Relaxed structures: GaAlP2

In GaAlP2, every Al atom was replaced by B or In. Each began in the structure of GaAlP2, and the atoms and the lattice relaxed within its symmetry.

GaAlP2 (P3m1), relaxed in PBEsol+D3(BJ) (GPAW):
{"group": "P3m1", "cell": {"a": 3.835, "c": 6.31}, "sites": [["Al", "1b", "1/3", "2/3", 0.9994], ["Ga", "1c", "2/3", "1/3", 0.5013], ["P", "1b", "1/3", "2/3", 0.3732], ["P", "1c", "2/3", "1/3", 0.8761]]}

GaAlP2 (P3m1), relaxed in r2SCAN (GPAW):
{"group": "P3m1", "cell": {"a": 3.866, "c": 6.363}, "sites": [["Al", "1b", "1/3", "2/3", 0.9994], ["Ga", "1c", "2/3", "1/3", 0.5013], ["P", "1b", "1/3", "2/3", 0.3735], ["P", "1c", "2/3", "1/3", 0.8758]]}

GaBP2 (P3m1), relaxed in PBEsol+D3(BJ) (GPAW):
{"group": "P3m1", "cell": {"a": 3.475, "c": 5.921}, "sites": [["B", "1b", "1/3", "2/3", 0.0033], ["Ga", "1c", "2/3", "1/3", 0.5088], ["P", "1b", "1/3", "2/3", 0.3345], ["P", "1c", "2/3", "1/3", 0.9035]]}

GaBP2 (P3m1), relaxed in r2SCAN (GPAW):
{"group": "P3m1", "cell": {"a": 3.523, "c": 5.954}, "sites": [["B", "1b", "1/3", "2/3", 0.0051], ["Ga", "1c", "2/3", "1/3", 0.5058], ["P", "1b", "1/3", "2/3", 0.3378], ["P", "1c", "2/3", "1/3", 0.9013]]}

GaBP2 (P3m1), relaxed in LDA (CP2K):
{"group": "P3m1", "cell": {"a": 3.47, "c": 5.87}, "sites": [["B", "1b", "1/3", "2/3", 0.0041], ["Ga", "1c", "2/3", "1/3", 0.5064], ["P", "1b", "1/3", "2/3", 0.3383], ["P", "1c", "2/3", "1/3", 0.9012]]}

GaInP2 (P3m1), relaxed in PBEsol+D3(BJ) (GPAW):
{"group": "P3m1", "cell": {"a": 3.964, "c": 6.555}, "sites": [["Ga", "1c", "2/3", "1/3", 0.4999], ["In", "1b", "1/3", "2/3", 0.0032], ["P", "1b", "1/3", "2/3", 0.3875], ["P", "1c", "2/3", "1/3", 0.8595]]}

GaInP2 (P3m1), relaxed in r2SCAN (GPAW):
{"group": "P3m1", "cell": {"a": 4.008, "c": 6.628}, "sites": [["Ga", "1c", "2/3", "1/3", 0.5008], ["In", "1b", "1/3", "2/3", 0.0024], ["P", "1b", "1/3", "2/3", 0.3879], ["P", "1c", "2/3", "1/3", 0.8589]]}

GaInP2 (P3m1), relaxed in LDA (CP2K):
{"group": "P3m1", "cell": {"a": 3.959, "c": 6.558}, "sites": [["Ga", "1c", "2/3", "1/3", 0.5004], ["In", "1b", "1/3", "2/3", 0.0033], ["P", "1b", "1/3", "2/3", 0.3888], ["P", "1c", "2/3", "1/3", 0.8575]]}
